Monoclinic NbW4S5Se5 from first principles

The starting structure is that of WS2 (R3m), with 1/2 of the S replaced by Se and 1/5 of the W replaced by Nb in one ordered arrangement.

Structure relaxed by r2SCAN+D3(BJ) in our DFT code. Relaxed separately: rVV10 (our DFT code).

Computing times, on virtual CPUs of a shared AMD EPYC server
Method | k-points | One run
r2SCAN+D3(BJ) (our DFT code) | 10×10×10 | 2.3 min on 16 CPUs
r2SCAN+D3(BJ) (VASP) | 10×10×10 | not given
rVV10 (our DFT code) | 10×10×10 | 2.9 min on 8 CPUs
TM (VASP) | 10×10×10 | not given
One run is the wall time to compute the 15-atom cell from scratch, at fixed geometry with those k-points, plus any analysis of its bands, orbitals and charges, which differs between methods.

The formation energy's elemental references include the S8 molecule. The density of states is a broadened average over interpolated bands, and can be 20% or more from the value at the Fermi level itself.

The crystal is monoclinic (Cm). Its primitive cell in extended XYZ format, in Å:
15
Lattice="0 -3.2722 0 -6.3546 1.6361 -0.0312 -1.9389 1.6361 -14.0353" pbc="T T T"
S -6.171 1.636 -9.499
S -5.781 0 -6.778
S -5.312 1.636 -4.063
S -1.987 0 -3.534
S -1.571 -1.636 -0.841
Se -6.357 0 -12.35
Se -3.276 1.636 -11.944
Se -2.992 0 -9.081
Se -2.592 -1.636 -6.256
Se -4.707 0 -1.317
Nb -6.288 -1.636 -0.122
W -7.883 1.636 -11.176
W -1.2 -1.636 -8.365
W -0.775 0 -5.594
W -6.682 0 -2.927

Method | Formation energy (eV/atom) | Volume per atom (Å³) | Density of states within 0.4 eV of E_F (states/eV per atom)
r2SCAN+D3(BJ) | −0.871 | 19.44 | 0.24
rVV10 | −0.739 | 20.20 | 0.28

It has no band gap in r2SCAN+D3(BJ), and the states at the Fermi level are mainly W d and Nb d.